Crystal record: Sc10Ag8TlCd (I4/mmm)

Sc10Ag8TlCd was built from Sc5Ag4In (P4/mmm) by replacing In by Cd, then replacing 50% of the Cd by Tl in an ordered pattern.

Structure relaxed by r2SCAN in the program VASP. Relaxed separately: PBEsol (VASP), the machine-learned potential PET-MAD-S 1.6 and vdW-DF2 (VASP).

Computing times, on virtual CPUs of a shared AMD EPYC server
Method | k-points | One run
r2SCAN (VASP) | 7×7×7 | 3.7 min on 16 CPUs
PBEsol (VASP) | 7×7×7 | 3 min on 12 CPUs
vdW-DF2 (VASP) | 7×7×7 | 3.9 min on 16 CPUs
PET-MAD-S 1.6 | n/a | under 1 s on 1 CPU
One run is the wall time to compute the 20-atom cell from scratch, at fixed geometry with those k-points, plus any analysis of its bands, orbitals and charges, which differs between methods.

vdW-DF2 is the second nonlocal van der Waals functional, made for molecules. The density of states is a broadened average over interpolated bands, and can be 20% or more from the value at the Fermi level itself.

The crystal is tetragonal (I4/mmm). Its primitive cell in extended XYZ format, in Å:
20
Lattice="3.4344 -3.4344 0 3.4344 3.4344 0 -3.4344 0 17.3521" pbc="T T T"
Sc 0 0 0
Sc 3.434 0 0
Sc 0 0 3.396
Sc 3.434 0 3.396
Sc 0 0 13.956
Sc 3.434 0 13.956
Sc 0 0 6.78
Sc 3.434 0 6.78
Sc 0 0 10.572
Sc 3.434 0 10.572
Ag 1.717 1.717 1.693
Ag 1.717 -1.717 1.686
Ag 1.717 1.717 15.66
Ag 1.717 -1.717 15.666
Ag 1.717 1.717 5.075
Ag 1.717 -1.717 5.136
Ag 1.717 1.717 12.277
Ag 1.717 -1.717 12.216
Tl 1.717 1.717 8.676
Cd 1.717 -1.717 8.676

Property | r2SCAN | PBEsol | PET-MAD-S 1.6 | vdW-DF2
Formation energy (eV/atom) | −0.305 | −0.311 | −0.292 | −0.256
Volume per atom (Å³) | 20.47 | 19.85 | 20.48 | 22.07
Bulk modulus (GPa) | n/a | n/a | 79 | n/a
Density of states within 0.4 eV of E_F (states/eV per atom) | 0.84 | 1.01 | n/a | 1.19

It has no band gap in r2SCAN, and the states at the Fermi level are mainly Sc d.

At 0 K, PET-MAD-S 1.6 finds no imaginary vibration in a supercell of 80 atoms. Its r2SCAN energy of mixing from Sc5Ag4Cd and Sc5Ag4Tl in the P4/mmm structure is −4 meV/atom.